Computed properties of ScAsTe (P4/nmm)

The starting structure is a calculated one from the Alexandria database (agm002354437).

How was it computed?
We optimised the atoms and lattice with plane-wave r2SCAN in our DFT code, keeping the symmetry. For comparison we relaxed it with PBEsol (our DFT code) and the machine-learned potential PET-MAD-S 1.6.

Computing times, on virtual CPUs of a shared Intel Xeon server
Method | k-points | One run
r2SCAN (our DFT code) | 10×10×4 | 3.5 min on 1 CPU
r2SCAN (VASP) | 10×10×4 | not given
PBEsol (our DFT code) | 10×10×4 | 1.8 min on 1 CPU
r2SCAN+SOC (our DFT code) | 10×10×4 | 2.4 min on 2 CPUs
v2-sregTM (VASP) | 10×10×4 | not given
HSE06 (our DFT code) | 10×10×4 | 2.7 min on 8 CPUs
HSE12s+SOC (our DFT code) | 5×5×3 | 5.9 min on 4 CPUs
PET-MAD-S 1.6 | n/a | under 1 s on 1 CPU
One run is the wall time to compute the 6-atom cell from scratch, at fixed geometry with those k-points, plus any analysis of its bands, orbitals and charges, which differs between methods.

The density of states is a broadened average over interpolated bands, and can be 20% or more from the value at the Fermi level itself.

Where are the atoms?
The crystal is tetragonal, P4/nmm (No. 129, origin choice 1), with a = 3.910 Å, c = 8.772 Å. Its sites are Sc 2c (1/2, 0, 0.247); As 2a (0, 0, 0); Te 2c (0, 1/2, 0.369).

What does the calculation predict?
Property | r2SCAN | PBEsol | PET-MAD-S 1.6
Formation energy (eV/atom) | −1.100 | −1.042 | −1.107
Volume per atom (Å³) | 22.35 | 21.35 | 22.08
Bulk modulus (GPa) | n/a | 80 | 68
Density of states at E_F (states/eV per atom) | 0.33 | 0.35 | n/a
Shear modulus (GPa) | n/a | 44 | 37
Debye temperature from elasticity (K) | n/a | 313 | 287
Highest phonon at Γ (cm⁻¹) | n/a | 232 | 199

It has no band gap in r2SCAN, and the states at the Fermi level are mainly Te p, As p and Sc d. It has none in HSE06 either.

What is known of its stability?
At 0 K, PBEsol finds no imaginary vibration at the zone centre.